Ge2W2S3Se5 (P3m1)

Ge2W2S3Se5 was derived from Sn2Mo2S3Se5 (P3m1; itself made from SnSe2 by substitution) by replacing Mo by W, then replacing Sn by Ge.

VASP relaxed the cell in r2SCAN+rVV10, with PBE PAW potentials (S, Ge_d, Se, W_sv), a 500 eV cutoff, Gaussian smearing of 0.1 eV. A copy was also relaxed with rev-vdW-DF2 (VASP).

Computing times, on virtual CPUs of a shared Intel Xeon server
Method | k-points | One run
r2SCAN+rVV10 (VASP) | 11×11×2 | 4.9 min on 16 CPUs
rev-vdW-DF2 (VASP) | 11×11×2 | 2.6 min on 8 CPUs
HSE06 (VASP) | 6×6×1 | 8.6 min on 16 CPUs
One run is the wall time to compute the 12-atom cell from scratch, at fixed geometry with those k-points, plus any analysis of its bands, orbitals and charges, which differs between methods.

A machine-learned potential finds that this structure, once disturbed, distorts and gains at least 75 meV per atom. The formation energy's elemental references include the S8 molecule. The density of states is a broadened average over interpolated bands, and can be 20% or more from the value at the Fermi level itself.

The crystal is trigonal (P3m1). Its primitive cell in POSCAR format:
Ge2W2S3Se5
1.0
3.4426 0 0
-1.7213 2.9814 0
0 0 24.2251
S Se W Ge
3 5 2 2
Direct
0.3333 0.6667 0.0649
0.3333 0.6667 0.3099
0.3333 0.6667 0.5598
0.6667 0.3333 0.19
0.6667 0.3333 0.4342
0.6667 0.3333 0.6841
0.6667 0.3333 0.9393
0.3333 0.6667 0.8101
0 0 0.0066
0 0 0.5015
0 0 0.2528
0 0 0.7469

Method | Formation energy (eV/atom) | Volume per atom (Å³) | Density of states within 0.4 eV of E_F (states/eV per atom)
r2SCAN+rVV10 | −0.316 | 20.72 | 0.29
rev-vdW-DF2 | −0.286 | 20.59 | 0.37

It has no band gap in r2SCAN+rVV10, and the states at the Fermi level are mainly W d and Se p.